Crystal record: NiCuS4 (C2/c)

The starting structure is a calculated one from the Alexandria database (agm005821946).

How was it computed?
Structure relaxed by r2SCAN+rVV10 in our DFT code. Also run on that structure: the hybrid HSE06 (our DFT code). Relaxed separately: rVV10 (our DFT code).

Computing times, on virtual CPUs of a shared AMD EPYC server
Method | k-points | One run
r2SCAN+rVV10 (our DFT code) | 5×5×6 | 69 s on 1 CPU
r2SCAN+rVV10 (VASP) | 5×5×6 | not given
rVV10 (our DFT code) | 5×5×6 | 51 s on 1 CPU
r2SCAN (our DFT code) | 5×5×6 | 45 s on 1 CPU
TM (VASP) | 5×5×6 | not given
HSE06 (our DFT code) | 5×5×6 | 1.7 min on 6 CPUs
HISS (our DFT code) | 5×5×6 | 44 s on 6 CPUs
PBEsol+DMFT (w2dynamics) | 6×6×6 | not given
One run is the wall time to compute the 12-atom cell from scratch, at fixed geometry with those k-points, plus any analysis of its bands, orbitals and charges, which differs between methods. DMFT's k-points and times are for primitive cells, which can have fewer atoms, and one run covers its bands and all the iterations of its loop.

The properties listed below are for a state with no moment on Ni. The formation energy's elemental references include the S8 molecule. HSE06 tends to make a metal's bands too wide and its moments too large, so a GGA is often nearer to measurement. The density of states is a broadened average over interpolated bands, and can be 20% or more from the value at the Fermi level itself.

Where are the atoms?
The crystal is monoclinic (C2/c). Its primitive cell in fractional coordinates:
a, b, c = 7.018, 7.018, 5.403 Å; α, β, γ = 111.75°, 111.75°, 59.62°
S 0.8817 0.2525 0.947
S 0.1183 0.7475 0.053
S 0.7475 0.1183 0.553
S 0.2525 0.8817 0.447
S 0.8635 0.5326 0.5687
S 0.1365 0.4674 0.4313
S 0.4674 0.1365 0.9313
S 0.5326 0.8635 0.0687
Ni 0 0.5 0
Ni 0.5 0 0.5
Cu 0.7189 0.2811 0.25
Cu 0.2811 0.7189 0.75

What does the calculation predict?
Property | r2SCAN+rVV10 | HSE06 | rVV10
Formation energy (eV/atom) | −0.262 | n/a | −0.246
Volume per atom (Å³) | 17.30 | n/a | 18.28
Bulk modulus (GPa) | n/a | n/a | 39
Density of states within 0.4 eV of E_F (states/eV per atom) | 0.49 | 0.34 | 0.55
Shear modulus (GPa) | n/a | n/a | 22

It has no band gap in r2SCAN+rVV10, and the states at the Fermi level are mainly S p and Ni d. It has none in HSE06 or HISS either. Dynamical mean-field theory (PBEsol+DMFT in w2dynamics; U = 9.4 eV and J = 0.98 eV on Cu d; U = 8.5 eV and J = 0.93 eV on Ni d; a static U of 3 eV on S p) describes the paramagnet at 600 K. Such results depend on U and J, and some true Mott insulators stay metals. The paramagnet is a Fermi liquid. It has a mass enhancement of 1.3 and no large unscreened d moment.

What is known of its stability?
At 0 K, rVV10 finds a vibration that is very soft or unstable.